Crystal record: AgBiPI (R3m)

The starting structure is that of SnTe (Fm-3m), with Te replaced by equal parts of P and I and Sn replaced by equal parts of Ag and Bi in one ordered arrangement.

PBE+D3(BJ): plane-wave DFT, gave the structure
MACE-MPA-0+D3(BJ): machine-learned potential, relaxed for itself
r2SCAN+D4: meta-GGA DFT, relaxed for itself

Computing times, on virtual CPUs of a shared Intel Xeon (Granite Rapids) server
Method | k-points | One run
PBE+D3(BJ) | 8×8×8 | 62 s on 1 CPU
r2SCAN+D4 | 8×8×8 | 55 s on 1 CPU
MACE-MPA-0+D3(BJ) | n/a | under 1 s on 1 CPU
One run is the wall time to compute the 4-atom cell from scratch, at fixed geometry with those k-points, plus any analysis of its bands, orbitals and charges, which differs between methods.

Spin-orbit coupling is left out of the properties listed below, though the crystal holds Bi and I. The formation energy's elemental references include the I2 molecule and orthorhombic P.

Band gap (eV): PBE+D3(BJ) gives 0.00, r2SCAN+D4 gives 0.32
Formation energy (eV/atom): PBE+D3(BJ) gives −0.134, MACE-MPA-0+D3(BJ) gives −0.115, r2SCAN+D4 gives −0.139
Volume per atom (Å³): PBE+D3(BJ) gives 26.03, MACE-MPA-0+D3(BJ) gives 26.10, r2SCAN+D4 gives 26.84
Bulk modulus (GPa): PBE+D3(BJ) gives 52, MACE-MPA-0+D3(BJ) gives 42
Harmonic-mean electron mass (m_e): r2SCAN+D4 gives 0.269
Highest TO phonon at Γ (cm⁻¹): PBE+D3(BJ) gives 249, MACE-MPA-0+D3(BJ) gives 212, r2SCAN+D4 gives 260

It has no band gap in PBE+D3(BJ).

At 0 K, PBE+D3(BJ) finds no imaginary vibration at the zone centre, though MACE-MPA-0+D3(BJ) finds a vibration that is very soft or unstable.

The crystal is trigonal (R3m). Its primitive cell in extended XYZ format, in Å:
4
Lattice="-4.0807 0 0 2.0404 -3.534 0 2.0404 1.178 7.2205" pbc="T T T"
P 0 0 5.311
Ag 2.04 -1.178 3.932
I 0 -2.356 2.034
Bi 0 -2.356 6.773